Relaxed structures: La2Pd4As3Te

In La2Pd4As3Te, one As atom in 9 (5-fold site) was replaced by Si, Sn or Pb. All runs used one cell of 30 atoms, in which the atoms and the lattice relaxed.

La2Pd4As3Te (C222), relaxed in PBEsol:
{"group": "C222", "cell": {"a": 6.269, "b": 6.28, "c": 10.213}, "sites": [["As", "2c", 0, 0.5, 0.5], ["As", "4k", 0.25, 0.25, 0.8747], ["La", "4k", 0.25, 0.25, 0.2336], ["Pd", "2a", 0, 0, 0], ["Pd", "2b", 0, 0.5, 0], ["Pd", "4k", 0.25, 0.25, 0.6363], ["Te", "2d", 0, 0, 0.5]]}

Si substituting for As (5-fold site) in La2Pd4As3Te (C222), 1 in 9, relaxed in PBEsol:
30
Lattice="-4.5037 -4.5018 0 -8.996 4.4905 0 0 0 -9.9002" pbc="T T T"
Pd -6.752 -2.255 -9.884
Pd -4.5 -0.004 -9.882
As -11.25 -0.009 -8.716
As -6.755 -0.001 -8.686
As -2.245 -0.007 -8.686
La -4.516 -2.246 -7.568
La -4.483 2.238 -7.568
La -8.998 2.241 -7.521
Pd -11.25 -0.009 -6.263
Pd -6.763 0.005 -6.248
Pd -2.237 -0.013 -6.248
As -6.752 -2.255 -4.971
Te -4.5 -0.004 -4.971
Te -9.006 0.005 -4.933
As -11.242 2.238 -4.935
As -6.754 2.245 -4.935
Te -8.99 4.478 -4.933
Pd -4.519 -2.242 -3.659
Pd -4.481 2.235 -3.659
Pd -8.998 2.241 -3.56
La -11.25 -0.009 -2.372
La -6.717 -0.04 -2.323
La -2.283 0.032 -2.323
As -4.441 -2.309 -1.207
As -9.062 -2.2 -1.207
Si -8.998 2.241 -1.227
Pd -8.98 0.145 -0.032
Pd -6.904 2.224 -0.029
Pd -11.091 2.259 -0.029
Pd -9.016 4.338 -0.032

Si substituting for As (5-fold site) in La2Pd4As3Te (C222), 1 in 9, relaxed in r2SCAN:
30
Lattice="-4.5816 -4.5775 0 -9.1599 4.5741 0 0 0 -9.8829" pbc="T T T"
Pd -6.871 -2.29 -9.86
Pd -4.581 -0.001 -9.853
As -11.451 -0.003 -8.699
As -6.884 0.01 -8.675
As -2.277 -0.013 -8.675
La -9.139 -2.3 -7.571
La -4.604 -2.28 -7.571
La -9.16 2.286 -7.496
Pd -11.451 -0.003 -6.22
Pd -6.89 0.013 -6.204
Pd -2.271 -0.015 -6.204
As -6.871 -2.29 -4.968
Te -4.581 -0.001 -4.978
Te -9.17 0.01 -4.918
As -11.438 2.286 -4.919
As -6.883 2.286 -4.919
Te -9.151 4.562 -4.918
Pd -4.601 -2.272 -3.696
Pd -4.56 2.27 -3.696
Pd -9.16 2.286 -3.553
La -11.451 -0.003 -2.372
La -6.825 -0.049 -2.308
La -2.336 0.047 -2.308
As -4.511 -2.354 -1.213
As -9.232 -2.226 -1.213
Si -9.16 2.286 -1.219
Pd -9.147 0.189 -0.036
Pd -11.253 2.299 -0.031
Pd -7.068 2.273 -0.031
Pd -9.174 4.383 -0.036

Si substituting for As (5-fold site) in La2Pd4As3Te (C222), 1 in 9, relaxed in HSE06:
30
Lattice="-4.5189 -4.5188 0 -9.0487 4.5297 0 0 0 -10.0167" pbc="T T T"
Pd -6.782 -2.256 -9.982
Pd -4.523 0.004 -9.979
As -11.306 0.009 -8.822
As -6.804 0.025 -8.796
As -2.241 -0.018 -8.796
La -4.551 -2.243 -7.678
La -4.494 2.25 -7.678
La -9.047 2.268 -7.617
Pd -11.306 0.009 -6.342
Pd -6.81 0.037 -6.329
Pd -2.236 -0.029 -6.329
As -6.782 -2.256 -5.058
Te -4.523 0.004 -5.054
Te -9.053 0.034 -4.978
As -11.295 2.267 -4.977
As -6.799 2.27 -4.977
Te -9.041 4.503 -4.978
Pd -4.559 -2.237 -3.734
Pd -4.486 2.244 -3.734
Pd -9.047 2.268 -3.528
La -11.306 0.009 -2.4
La -6.726 -0.053 -2.316
La -2.319 0.06 -2.316
As -4.457 -2.32 -1.25
As -9.107 -2.192 -1.25
Si -9.047 2.268 -1.191
Pd -9.034 0.169 -0.038
Pd -11.144 2.281 -0.035
Pd -6.95 2.256 -0.035
Pd -9.059 4.368 -0.038

Sn substituting for As (5-fold site) in La2Pd4As3Te (C222), 1 in 9, relaxed in PBEsol:
30
Lattice="-4.5574 -4.5713 0 -9.0534 4.5099 0 0 0 -9.8702" pbc="T T T"
Pd -6.816 -2.306 -9.869
Pd -4.543 -4.388 -9.812
Pd -2.465 -2.3 -9.808
Pd -9.089 -0.225 -9.812
Pd -6.608 2.259 -9.808
As -11.342 -0.051 -8.669
As -6.824 -0.011 -8.661
As -2.25 -0.03 -8.661
La -4.58 -2.268 -7.475
La -9.064 2.234 -7.506
La -4.494 2.227 -7.475
Pd -11.342 -0.051 -6.229
Pd -6.807 -0.03 -6.209
Pd -2.267 -0.011 -6.209
As -6.816 -2.306 -4.96
As -11.326 2.22 -4.955
As -6.801 2.249 -4.955
Te -9.08 -0.038 -4.944
Te -4.537 -0.02 -4.943
Te -9.048 4.507 -4.944
Pd -9.081 -2.317 -3.697
Pd -4.55 -2.296 -3.697
Pd -9.064 2.234 -3.714
La -11.342 -0.051 -2.373
La -6.778 -0.068 -2.377
La -2.296 0.027 -2.377
As -4.599 -2.245 -1.269
As -4.474 2.204 -1.269
Sn -9.064 2.234 -1.108
Pd -4.537 -0.02 -0.005

Sn substituting for As (5-fold site) in La2Pd4As3Te (C222), 1 in 9, relaxed in r2SCAN:
30
Lattice="-4.6241 -4.6359 0 -9.1818 4.5698 0 0 0 -9.9037" pbc="T T T"
Pd -4.586 -4.477 -9.85
Pd -9.242 -0.203 -9.85
Pd -2.474 -2.357 -9.846
Pd -6.73 2.313 -9.846
As -11.505 -0.055 -8.677
As -6.928 -0.005 -8.692
As -2.276 -0.039 -8.692
La -4.649 -2.3 -7.518
La -9.193 2.263 -7.528
La -4.555 2.256 -7.518
Pd -11.505 -0.055 -6.214
Pd -6.906 -0.03 -6.211
Pd -2.298 -0.014 -6.211
Te -4.622 -4.633 -4.957
As -6.914 -2.34 -4.981
Te -9.206 -0.048 -4.957
Te -4.602 -0.022 -4.968
As -11.488 2.25 -4.967
As -6.898 2.276 -4.967
Pd -9.193 2.263 -3.755
Pd -4.619 -2.322 -3.725
Pd -4.584 2.278 -3.725
La -11.505 -0.055 -2.393
La -6.866 -0.081 -2.372
La -2.338 0.037 -2.372
As -4.653 -2.289 -1.268
As -4.551 2.245 -1.268
Sn -9.193 2.263 -1.132
Pd -6.914 -2.34 0.001
Pd -4.602 -0.022 -0.003

Sn substituting for As (5-fold site) in La2Pd4As3Te (C222), 1 in 9, relaxed in HSE06:
30
Lattice="-4.5796 -4.5899 0 -9.1065 4.5373 0 0 0 -9.9754" pbc="T T T"
Pd -6.852 -2.312 -9.966
Pd -4.562 -0.018 -9.97
Pd -4.545 -4.444 -9.92
Pd -2.441 -2.331 -9.917
Pd -9.159 -0.181 -9.92
Pd -6.683 2.296 -9.917
As -11.405 -0.044 -8.752
As -6.87 0.003 -8.759
As -2.254 -0.038 -8.759
La -4.611 -2.273 -7.584
La -4.513 2.238 -7.584
La -9.115 2.251 -7.583
Pd -11.405 -0.044 -6.289
Pd -6.845 -0.016 -6.277
Pd -2.279 -0.019 -6.277
Te -4.581 -4.587 -4.995
As -6.852 -2.312 -5.02
Te -9.123 -0.038 -4.995
Te -4.562 -0.018 -5.002
As -11.394 2.234 -5
As -6.837 2.268 -5
Pd -9.115 2.251 -3.762
Pd -4.584 -2.296 -3.73
Pd -4.54 2.261 -3.73
La -6.796 -0.084 -2.374
La -11.405 -0.044 -2.415
La -2.328 0.049 -2.374
As -4.603 -2.272 -1.272
As -4.521 2.237 -1.272
Sn -9.115 2.251 -1.139

Pb substituting for As (5-fold site) in La2Pd4As3Te (C222), 1 in 9, relaxed in PBEsol:
30
Lattice="-4.5834 -4.6068 0 -9.0695 4.5099 0 0 0 -9.8461" pbc="T T T"
Pd -4.588 -4.346 -9.757
Pd -2.554 -2.298 -9.752
Pd -9.097 -0.325 -9.757
Pd -6.548 2.233 -9.752
As -11.377 -0.081 -8.675
As -6.846 -0.026 -8.635
As -2.256 -0.038 -8.635
La -9.086 2.223 -7.484
La -4.608 -2.281 -7.436
La -4.494 2.217 -7.436
Pd -11.377 -0.081 -6.23
Pd -6.825 -0.057 -6.18
Pd -2.277 -0.008 -6.18
As -11.357 2.202 -4.96
As -6.814 2.243 -4.96
As -6.843 -2.336 -4.938
Te -13.64 -0.09 -4.94
Te -9.115 -0.072 -4.94
Te -4.551 -0.032 -4.92
Pd -9.086 2.223 -3.778
Pd -4.563 -2.32 -3.699
Pd -4.539 2.256 -3.699
La -11.377 -0.081 -2.354
La -6.798 -0.094 -2.382
La -2.304 0.03 -2.382
As -4.641 -2.248 -1.279
As -4.461 2.184 -1.279
Pb -9.086 2.223 -1.098
Pd -6.843 -2.336 -0.004
Pd -4.551 -0.032 -0.015

Pb substituting for As (5-fold site) in La2Pd4As3Te (C222), 1 in 9, relaxed in r2SCAN:
30
Lattice="-4.6516 -4.6722 0 -9.204 4.5735 0 0 0 -9.8745" pbc="T T T"
Pd -4.639 -4.423 -9.788
Pd -2.578 -2.349 -9.782
Pd -9.25 -0.315 -9.788
Pd -6.659 2.283 -9.782
As -11.546 -0.082 -8.683
As -6.955 -0.018 -8.662
As -2.282 -0.047 -8.662
La -4.678 -2.316 -7.47
La -9.221 2.254 -7.506
La -4.559 2.25 -7.47
Pd -11.546 -0.082 -6.214
Pd -6.928 -0.051 -6.176
Pd -2.309 -0.014 -6.176
As -6.944 -2.369 -4.959
As -11.528 2.231 -4.967
As -6.913 2.277 -4.967
Te -4.643 -4.662 -4.95
Te -9.245 -0.076 -4.95
Te -4.619 -0.033 -4.942
Pd -9.221 2.254 -3.823
Pd -4.638 -2.348 -3.727
Pd -4.599 2.283 -3.727
La -11.546 -0.082 -2.366
La -6.89 -0.104 -2.377
La -2.347 0.038 -2.377
As -4.701 -2.287 -1.278
As -4.536 2.221 -1.278
Pb -9.221 2.254 -1.12
Pd -6.944 -2.369 -0.008
Pd -4.619 -0.033 -0.015

Pb substituting for As (5-fold site) in La2Pd4As3Te (C222), 1 in 9, relaxed in HSE06:
30
Lattice="-4.616 -4.6333 0 -9.1356 4.5374 0 0 0 -9.9237" pbc="T T T"
Pd -4.597 -4.406 -9.84
Pd -2.539 -2.335 -9.835
Pd -9.186 -0.291 -9.84
Pd -6.628 2.271 -9.835
As -11.46 -0.08 -8.731
As -6.906 -0.016 -8.711
As -2.262 -0.048 -8.711
La -4.643 -2.296 -7.514
La -9.152 2.237 -7.539
La -4.525 2.232 -7.514
Pd -11.46 -0.08 -6.267
Pd -6.879 -0.046 -6.221
Pd -2.289 -0.018 -6.221
Te -4.606 -4.618 -4.975
As -6.892 -2.349 -4.984
Te -9.178 -0.079 -4.975
Te -4.584 -0.032 -4.969
As -11.444 2.213 -4.99
As -6.859 2.261 -4.99
Pd -9.152 2.237 -3.835
Pd -4.607 -2.325 -3.722
Pd -4.561 2.261 -3.722
La -11.46 -0.08 -2.388
La -6.828 -0.113 -2.385
La -2.339 0.049 -2.385
As -4.656 -2.276 -1.271
As -4.511 2.212 -1.271
Pb -9.152 2.237 -1.132
Pd -6.892 -2.349 0
Pd -4.584 -0.032 -0.003
